Relaxed structures: WMo3Ir2Pt2

In WMo3Ir2Pt2, every Ir atom was replaced by Ni or Ag. Each began in the structure of WMo3Ir2Pt2, and the atoms and the lattice relaxed within its symmetry.

WMo3Ni2Pt2 (Pmm2), held on the lattice of WMo3Ir2Pt2, relaxed in PBEsol (VASP):
{"group": "Pmm2", "cell": {"a": 4.433, "b": 5.471, "c": 4.86}, "sites": [["Mo", "1b", 0, 0.5, 0.8309], ["Mo", "1c", 0.5, 0, 0.1584], ["Mo", "1d", 0.5, 0.5, 0.1613], ["Ni", "2h", 0.5, 0.2499, 0.6667], ["Pt", "2g", 0, 0.2505, 0.3446], ["W", "1a", 0, 0, 0.8267]]}
